Crystal record: SnMn3O7 (P21/m)

The starting structure is that of PbTi3O7 (P21/m), with Ti replaced by Mn, and Pb replaced by Sn.

VASP relaxed the atoms and the lattice in PBE+U, with PBE PAW potentials (O, Mn_pv, Sn_d), a 520 eV cutoff, Gaussian smearing of 0.05 eV, U = 3.9 eV on Mn d and 4×6×2 k-points along the computed cell's own vectors. r2SCAN was run once at that geometry, with no U, from the same starting spins. The spins are collinear and spin–orbit coupling is left out, so no moment has an orbital part. An atom's moment is the part within a sphere round it, so the atoms' moments needn't add up to the cell's. In a test, such moments on V to Ni lay typically 0.2 to 0.4 μB from measured ordered moments. In a test, a search of spin orders like the one below ended with antiparallel spins for three in four known antiferromagnets, and with parallel ones for seven in eight ferromagnets.

Computing times, on virtual CPUs of a shared server
Method | k-points | Work | Runs | Total CPU time
PBE+U (VASP) | 4×6×2 | 1 cell of 22 atoms, relaxed | 17 | 8.4 h
r2SCAN (VASP) | 4×6×2 | 1 cell of 22 atoms, fixed geometry | 1 | 66 min
A total includes any relaxation, mostly from another method's geometry, and further runs for band edges, spin states, other properties or references, whose cells and meshes can differ.

A machine-learned potential finds that the relaxed structure, once disturbed, distorts and gains about 113 meV per atom or more. In a metal, r2SCAN tends to overstate moments. The PBE+U formation energy is against the pure elements, each relaxed by the same method but with no U on Mn. It includes the fitted corrections of Wang et al. (2021) that the Materials Project uses: −0.687 eV for each O and −1.668 eV for each Mn. In a test on known compounds, such values lay typically 0.05 eV per atom from measured enthalpies, and over 0.18 in one case of ten. It doesn't show whether the crystal is stable against other compounds.

The crystal is monoclinic, P21/m (No. 11), with a = 6.452 Å, b = 3.689 Å, c = 10.628 Å, β = 99.0°. These and the sites are of the conventional cell, and the computed one has 22 atoms.

Element | Site | Position | Spin moment in PBE+U (μB) | Spin moment in r2SCAN (μB)
O | 2e | 0.4888, 3/4, 0.0757 | −0.10 | 0.00
O | 2e | 0.1793, 1/4, 0.5784 | −0.12 | −0.04
O | 2e | 0.6343, 1/4, 0.5339 | −0.09 | 0.00
O | 2e | 0.1543, 1/4, 0.0661 | −0.02 | −0.02
O | 2e | 0.0855, 1/4, 0.3141 | −0.14 | −0.06
O | 2e | 0.4949, 1/4, 0.2911 | −0.10 | 0.01
O | 2e | 0.7799, 1/4, 0.1523 | −0.08 | −0.02
Mn | 2e | 0.4783, 1/4, 0.1088 | 3.42 | 3.12
Mn | 2e | 0.3360, 1/4, 0.4260 | 3.37 | 3.11
Mn | 2e | 0.8048, 1/4, 0.3713 | 3.94 | 3.77
Sn | 2e | 0.0253, 1/4, 0.8631 | 0.00 | −0.03

Net spin moment of the 22-atom cell: PBE+U gives 20.63 μB, r2SCAN gives 20.28 μB
Formation energy: PBE+U gives −1.763 eV/atom
Volume: PBE+U gives 11.36 Å³ per atom

In PBE+U the state given has parallel spins, and no gap or one of under 0.1 eV. Its spins started with sizes of 5 μB on Mn. The crystal was first relaxed from a start with parallel spins, and two other patterns of signs were then tried at that geometry. The first state is the one given. The nearest other had antiparallel spins that cancel, and lay 54 meV per atom of Mn above it. An order that wasn't tried may lie lower. The relaxation kept the symmetry of the atoms and their starting spins. Any distortions of under 0.02 Å were then averaged out.